Relaxed structures: PdCu8

Films of PdCu8 with (100) faces were cut to different thicknesses. Each has the bulk's composition, and bare surfaces. Indices refer to the conventional cell of the ordered crystal (I4/mmm). On the cubic axes of the simpler crystal in which Cu and Pd aren't told apart, (100) is of the type {110}. The in-plane lattice was held at the bulk's, and all atoms relaxed.

The (100) surface of PdCu8 (I4/mmm), 3.8 Å film, relaxed in r2SCAN:
9
Lattice="7.6727 0 0 0 3.6264 0 0 0 15.605" pbc="T T F"
Cu 0 0 6.614
Cu 2.496 0 6.593
Cu 5.177 0 6.593
Cu 1.244 1.813 7.802
Pd 3.836 1.813 7.802
Cu 6.429 1.813 7.802
Cu 0 0 8.991
Cu 2.496 0 9.012
Cu 5.177 0 9.012

The (100) surface of PdCu8 (I4/mmm), 3.8 Å film, relaxed in PBEsol:
9
Lattice="7.6403 0 0 0 3.6107 0 0 0 15.605" pbc="T T F"
Cu 0 0 6.615
Cu 2.49 0 6.594
Cu 5.15 0 6.594
Cu 1.241 1.805 7.802
Pd 3.82 1.805 7.802
Cu 6.4 1.805 7.802
Cu 0 0 8.99
Cu 2.49 0 9.011
Cu 5.15 0 9.011

The (100) surface of PdCu8 (I4/mmm), 7.6 Å film, relaxed in r2SCAN:
18
Lattice="7.6727 0 0 0 3.6264 0 0 0 19.4251" pbc="T T F"
Cu 0 0 6.644
Cu 2.479 0 6.594
Cu 5.194 0 6.594
Pd 3.836 1.813 7.72
Cu 1.246 1.813 7.769
Cu 6.427 1.813 7.769
Cu 0 0 9.087
Cu 2.535 0 9.102
Cu 5.138 0 9.102
Cu 1.301 1.813 10.323
Cu 3.836 1.813 10.338
Cu 6.371 1.813 10.323
Pd 0 0 11.705
Cu 2.591 0 11.656
Cu 5.082 0 11.656
Cu 1.358 1.813 12.831
Cu 3.836 1.813 12.781
Cu 6.315 1.813 12.831

The (100) surface of PdCu8 (I4/mmm), 7.6 Å film, relaxed in PBEsol:
18
Lattice="7.6403 0 0 0 3.6107 0 0 0 19.4251" pbc="T T F"
Cu 2.475 0 6.603
Cu 5.165 0 6.603
Cu 0 0 6.65
Pd 3.82 1.805 7.734
Cu 1.242 1.805 7.774
Cu 6.398 1.805 7.774
Cu 0 0 9.088
Cu 2.525 0 9.105
Cu 5.115 0 9.105
Cu 1.295 1.805 10.32
Cu 3.82 1.805 10.337
Cu 6.346 1.805 10.32
Pd 0 0 11.691
Cu 2.578 0 11.651
Cu 5.063 0 11.651
Cu 1.345 1.805 12.823
Cu 3.82 1.805 12.775
Cu 6.295 1.805 12.823

The (100) surface of PdCu8 (I4/mmm), 11.5 Å film, relaxed in r2SCAN:
27
Lattice="7.6727 0 0 0 3.6264 0 0 0 23.2453" pbc="T T F"
Cu 0 0 6.627
Cu 2.485 0 6.595
Cu 5.188 0 6.595
Pd 3.836 1.813 7.734
Cu 1.244 1.813 7.757
Cu 6.428 1.813 7.757
Cu 0 0 9.054
Cu 2.534 0 9.098
Cu 5.139 0 9.098
Cu 1.313 1.813 10.31
Cu 6.359 1.813 10.31
Cu 3.836 1.813 10.365
Pd 0 0 11.623
Cu 2.585 0 11.623
Cu 5.087 0 11.623
Cu 1.313 1.813 12.935
Cu 3.836 1.813 12.88
Cu 6.359 1.813 12.935
Cu 2.534 0 14.147
Cu 5.139 0 14.147
Cu 0 0 14.192
Cu 1.244 1.813 15.488
Pd 3.836 1.813 15.511
Cu 6.428 1.813 15.488
Cu 0 0 16.618
Cu 2.485 0 16.65
Cu 5.188 0 16.65

The (100) surface of PdCu8 (I4/mmm), 11.5 Å film, relaxed in PBEsol:
27
Lattice="7.6403 0 0 0 3.6107 0 0 0 23.2453" pbc="T T F"
Cu 0 0 6.645
Cu 2.48 0 6.613
Cu 5.16 0 6.613
Cu 1.241 1.805 7.774
Pd 3.82 1.805 7.754
Cu 6.399 1.805 7.774
Cu 0 0 9.066
Cu 2.525 0 9.107
Cu 5.116 0 9.107
Cu 1.306 1.805 10.318
Cu 6.335 1.805 10.318
Cu 3.82 1.805 10.37
Pd 0 0 11.623
Cu 2.573 0 11.623
Cu 5.067 0 11.623
Cu 1.306 1.805 12.928
Cu 3.82 1.805 12.876
Cu 6.335 1.805 12.928
Cu 2.525 0 14.138
Cu 5.116 0 14.138
Cu 0 0 14.179
Cu 1.241 1.805 15.471
Pd 3.82 1.805 15.491
Cu 6.399 1.805 15.471
Cu 0 0 16.6
Cu 2.48 0 16.633
Cu 5.16 0 16.633

The (100) surface of PdCu8 (I4/mmm), 15.3 Å film, relaxed in r2SCAN:
36
Lattice="7.6727 0 0 0 3.6264 0 0 0 27.0654" pbc="T T F"
Cu 0 0 6.628
Cu 2.481 0 6.59
Cu 5.192 0 6.59
Pd 3.836 1.813 7.716
Cu 1.246 1.813 7.756
Cu 6.427 1.813 7.756
Cu 0 0 9.055
Cu 2.536 0 9.092
Cu 5.137 0 9.092
Cu 1.312 1.813 10.311
Cu 3.836 1.813 10.35
Cu 6.361 1.813 10.311
Pd 0 0 11.623
Cu 2.587 0 11.609
Cu 5.086 0 11.609
Cu 1.312 1.813 12.932
Cu 3.836 1.813 12.86
Cu 6.361 1.813 12.932
Cu 2.525 0 14.133
Cu 5.148 0 14.133
Cu 0 0 14.206
Pd 3.836 1.813 15.442
Cu 1.249 1.813 15.456
Cu 6.424 1.813 15.456
Cu 0 0 16.715
Cu 2.525 0 16.755
Cu 5.148 0 16.755
Cu 1.301 1.813 17.973
Cu 3.836 1.813 18.01
Cu 6.372 1.813 17.973
Pd 0 0 19.349
Cu 2.59 0 19.31
Cu 5.082 0 19.31
Cu 3.836 1.813 20.438
Cu 1.356 1.813 20.476
Cu 6.317 1.813 20.476

The (100) surface of PdCu8 (I4/mmm), 15.3 Å film, relaxed in PBEsol:
36
Lattice="7.6403 0 0 0 3.6107 0 0 0 27.0654" pbc="T T F"
Cu 2.476 0 6.614
Cu 5.164 0 6.614
Cu 0 0 6.652
Pd 3.82 1.805 7.745
Cu 1.243 1.805 7.78
Cu 6.398 1.805 7.78
Cu 0 0 9.074
Cu 2.526 0 9.109
Cu 5.114 0 9.109
Cu 1.304 1.805 10.325
Cu 6.336 1.805 10.325
Cu 3.82 1.805 10.362
Pd 0 0 11.631
Cu 2.575 0 11.618
Cu 5.065 0 11.618
Cu 1.304 1.805 12.932
Cu 3.82 1.805 12.864
Cu 6.336 1.805 12.932
Cu 2.516 0 14.134
Cu 5.124 0 14.134
Cu 0 0 14.202
Cu 1.245 1.805 15.447
Pd 3.82 1.805 15.435
Cu 6.395 1.805 15.447
Cu 0 0 16.703
Cu 2.516 0 16.741
Cu 5.124 0 16.741
Cu 1.294 1.805 17.956
Cu 3.82 1.805 17.992
Cu 6.346 1.805 17.956
Pd 0 0 19.32
Cu 2.577 0 19.286
Cu 5.063 0 19.286
Cu 3.82 1.805 20.414
Cu 1.344 1.805 20.452
Cu 6.296 1.805 20.452
